Relaxed structures: MgSiO3

A uniaxial stress strained MgSiO3 along [010]. Positive strain is tensile. The atoms and the rest of the lattice relaxed, so that the only stress is the imposed one.

MgSiO3 (Cmcm), -2% uniaxial strain along [010], relaxed in r2SCAN (VASP):
{"group": "Cmcm", "cell": {"a": 2.687, "b": 8.898, "c": 6.68}, "sites": [["Mg", "4c", 0, 0.2587, 0.75], ["O", "4c", 0, 0.073, 0.25], ["O", "8f", 0, 0.3723, 0.056], ["Si", "4a", 0, 0, 0]]}

MgSiO3 (Cmcm), -2% uniaxial strain along [010], relaxed in PBEsol (VASP):
{"group": "Cmcm", "cell": {"a": 2.696, "b": 8.925, "c": 6.697}, "sites": [["Mg", "4c", 0, 0.2589, 0.75], ["O", "4c", 0, 0.0727, 0.25], ["O", "8f", 0, 0.3718, 0.0556], ["Si", "4a", 0, 0, 0]]}

MgSiO3 (Cmcm), -2% uniaxial strain along [010], relaxed in SCAN+rVV10 (VASP):
{"group": "Cmcm", "cell": {"a": 2.681, "b": 8.867, "c": 6.662}, "sites": [["Mg", "4c", 0, 0.2584, 0.75], ["O", "4c", 0, 0.0731, 0.25], ["O", "8f", 0, 0.372, 0.0561], ["Si", "4a", 0, 0, 0]]}

MgSiO3 (Cmcm), -1% uniaxial strain along [010], relaxed in r2SCAN (VASP):
{"group": "Cmcm", "cell": {"a": 2.685, "b": 8.989, "c": 6.665}, "sites": [["Mg", "4c", 0, 0.2592, 0.75], ["O", "4c", 0, 0.0731, 0.25], ["O", "8f", 0, 0.3729, 0.056], ["Si", "4a", 0, 0, 0]]}

MgSiO3 (Cmcm), -1% uniaxial strain along [010], relaxed in PBEsol (VASP):
{"group": "Cmcm", "cell": {"a": 2.695, "b": 9.016, "c": 6.681}, "sites": [["Mg", "4c", 0, 0.2594, 0.75], ["O", "4c", 0, 0.0728, 0.25], ["O", "8f", 0, 0.3724, 0.0556], ["Si", "4a", 0, 0, 0]]}

MgSiO3 (Cmcm), -1% uniaxial strain along [010], relaxed in SCAN+rVV10 (VASP):
{"group": "Cmcm", "cell": {"a": 2.679, "b": 8.958, "c": 6.647}, "sites": [["Mg", "4c", 0, 0.2589, 0.75], ["O", "4c", 0, 0.0732, 0.25], ["O", "8f", 0, 0.3726, 0.0561], ["Si", "4a", 0, 0, 0]]}

MgSiO3 (Cmcm), +1% uniaxial strain along [010], relaxed in r2SCAN (VASP):
{"group": "Cmcm", "cell": {"a": 2.683, "b": 9.171, "c": 6.637}, "sites": [["Mg", "4c", 0, 0.2603, 0.75], ["O", "4c", 0, 0.0731, 0.25], ["O", "8f", 0, 0.3742, 0.056], ["Si", "4a", 0, 0, 0]]}

MgSiO3 (Cmcm), +1% uniaxial strain along [010], relaxed in PBEsol (VASP):
{"group": "Cmcm", "cell": {"a": 2.692, "b": 9.198, "c": 6.653}, "sites": [["Mg", "4c", 0, 0.2605, 0.75], ["O", "4c", 0, 0.0729, 0.25], ["O", "8f", 0, 0.3737, 0.0557], ["Si", "4a", 0, 0, 0]]}

MgSiO3 (Cmcm), +1% uniaxial strain along [010], relaxed in SCAN+rVV10 (VASP):
{"group": "Cmcm", "cell": {"a": 2.677, "b": 9.139, "c": 6.618}, "sites": [["Mg", "4c", 0, 0.26, 0.75], ["O", "4c", 0, 0.0732, 0.25], ["O", "8f", 0, 0.3739, 0.0561], ["Si", "4a", 0, 0, 0]]}

MgSiO3 (Cmcm), +2% uniaxial strain along [010], relaxed in r2SCAN (VASP):
{"group": "Cmcm", "cell": {"a": 2.683, "b": 9.261, "c": 6.624}, "sites": [["Mg", "4c", 0, 0.2609, 0.75], ["O", "4c", 0, 0.073, 0.25], ["O", "8f", 0, 0.3749, 0.056], ["Si", "4a", 0, 0, 0]]}

MgSiO3 (Cmcm), +2% uniaxial strain along [010], relaxed in PBEsol (VASP):
{"group": "Cmcm", "cell": {"a": 2.691, "b": 9.289, "c": 6.64}, "sites": [["Mg", "4c", 0, 0.261, 0.75], ["O", "4c", 0, 0.0728, 0.25], ["O", "8f", 0, 0.3744, 0.0557], ["Si", "4a", 0, 0, 0]]}

MgSiO3 (Cmcm), +2% uniaxial strain along [010], relaxed in SCAN+rVV10 (VASP):
{"group": "Cmcm", "cell": {"a": 2.676, "b": 9.229, "c": 6.606}, "sites": [["Mg", "4c", 0, 0.2606, 0.75], ["O", "4c", 0, 0.0731, 0.25], ["O", "8f", 0, 0.3745, 0.0561], ["Si", "4a", 0, 0, 0]]}

MgSiO3 (Cmcm), +2% uniaxial strain along [010], other dimensions held, relaxed in r2SCAN (VASP):
{"group": "Cmcm", "cell": {"a": 2.684, "b": 9.261, "c": 6.65}, "sites": [["Mg", "4c", 0, 0.261, 0.75], ["O", "4c", 0, 0.0731, 0.25], ["O", "8f", 0, 0.375, 0.0559], ["Si", "4a", 0, 0, 0]]}

MgSiO3 (Cmcm), +2% uniaxial strain along [010], other dimensions held, relaxed in PBEsol (VASP):
{"group": "Cmcm", "cell": {"a": 2.693, "b": 9.289, "c": 6.666}, "sites": [["Mg", "4c", 0, 0.2612, 0.75], ["O", "4c", 0, 0.0729, 0.25], ["O", "8f", 0, 0.3745, 0.0556], ["Si", "4a", 0, 0, 0]]}

MgSiO3 (Cmcm), +2% uniaxial strain along [010], other dimensions held, relaxed in SCAN+rVV10 (VASP):
{"group": "Cmcm", "cell": {"a": 2.678, "b": 9.229, "c": 6.632}, "sites": [["Mg", "4c", 0, 0.2606, 0.75], ["O", "4c", 0, 0.0732, 0.25], ["O", "8f", 0, 0.3746, 0.056], ["Si", "4a", 0, 0, 0]]}
